Relaxed structures: K3Mg2F7

Biaxial strain was applied to K3Mg2F7 in the (001) plane. Positive strain is tensile. The atoms and the rest of the lattice relaxed, so that the only stress is the imposed one.

K3Mg2F7 (I4/mmm), relaxed in PBEsol (VASP):
{"group": "I4/mmm", "cell": {"a": 3.975, "c": 21.043}, "sites": [["F", "2b", 0, 0, 0.5], ["F", "4e", 0, 0, 0.3102], ["F", "8g", 0, 0.5, 0.0945], ["K", "2a", 0, 0, 0], ["K", "4e", 0, 0, 0.186], ["Mg", "4e", 0, 0, 0.4047]]}

K3Mg2F7 (I4/mmm), -1% biaxial strain in the (001) plane, relaxed in r2SCAN (VASP):
{"group": "I4/mmm", "cell": {"a": 3.92, "c": 21.164}, "sites": [["F", "2b", 0, 0, 0.5], ["F", "4e", 0, 0, 0.3108], ["F", "8g", 0, 0.5, 0.0943], ["K", "2a", 0, 0, 0], ["K", "4e", 0, 0, 0.1864], ["Mg", "4e", 0, 0, 0.4051]]}

K3Mg2F7 (I4/mmm), -1% biaxial strain in the (001) plane, relaxed in PBEsol (VASP):
{"group": "I4/mmm", "cell": {"a": 3.936, "c": 21.172}, "sites": [["F", "2b", 0, 0, 0.5], ["F", "4e", 0, 0, 0.3102], ["F", "8g", 0, 0.5, 0.0945], ["K", "2a", 0, 0, 0], ["K", "4e", 0, 0, 0.1864], ["Mg", "4e", 0, 0, 0.4048]]}

K3Mg2F7 (I4/mmm), -2% biaxial strain in the (001) plane, relaxed in r2SCAN (VASP):
{"group": "I4/mmm", "cell": {"a": 3.881, "c": 21.294}, "sites": [["F", "2b", 0, 0, 0.5], ["F", "4e", 0, 0, 0.3109], ["F", "8g", 0, 0.5, 0.0943], ["K", "2a", 0, 0, 0], ["K", "4e", 0, 0, 0.1868], ["Mg", "4e", 0, 0, 0.4052]]}

K3Mg2F7 (I4/mmm), -2% biaxial strain in the (001) plane, relaxed in PBEsol (VASP):
{"group": "I4/mmm", "cell": {"a": 3.896, "c": 21.308}, "sites": [["F", "2b", 0, 0, 0.5], ["F", "4e", 0, 0, 0.3103], ["F", "8g", 0, 0.5, 0.0946], ["K", "2a", 0, 0, 0], ["K", "4e", 0, 0, 0.1868], ["Mg", "4e", 0, 0, 0.4048]]}

K3Mg2F7 (I4/mmm), -3% biaxial strain in the (001) plane, relaxed in r2SCAN (VASP):
{"group": "I4/mmm", "cell": {"a": 3.841, "c": 21.43}, "sites": [["F", "2b", 0, 0, 0.5], ["F", "4e", 0, 0, 0.3109], ["F", "8g", 0, 0.5, 0.0944], ["K", "2a", 0, 0, 0], ["K", "4e", 0, 0, 0.1872], ["Mg", "4e", 0, 0, 0.4052]]}

K3Mg2F7 (I4/mmm), -3% biaxial strain in the (001) plane, relaxed in PBEsol (VASP):
{"group": "I4/mmm", "cell": {"a": 3.856, "c": 21.45}, "sites": [["F", "2b", 0, 0, 0.5], ["F", "4e", 0, 0, 0.3103], ["F", "8g", 0, 0.5, 0.0946], ["K", "2a", 0, 0, 0], ["K", "4e", 0, 0, 0.1872], ["Mg", "4e", 0, 0, 0.4048]]}

K3Mg2F7 (I4/mmm), -3% biaxial strain in the (001) plane, other dimensions held, relaxed in r2SCAN (VASP):
{"group": "I4/mmm", "cell": {"a": 3.841, "c": 21.033}, "sites": [["F", "2b", 0, 0, 0.5], ["F", "4e", 0, 0, 0.3098], ["F", "8g", 0, 0.5, 0.0946], ["K", "2a", 0, 0, 0], ["K", "4e", 0, 0, 0.1873], ["Mg", "4e", 0, 0, 0.4047]]}

K3Mg2F7 (I4/mmm), -3% biaxial strain in the (001) plane, other dimensions held, relaxed in PBEsol (VASP):
{"group": "I4/mmm", "cell": {"a": 3.856, "c": 21.043}, "sites": [["F", "2b", 0, 0, 0.5], ["F", "4e", 0, 0, 0.3093], ["F", "8g", 0, 0.5, 0.0949], ["K", "2a", 0, 0, 0], ["K", "4e", 0, 0, 0.1873], ["Mg", "4e", 0, 0, 0.4044]]}
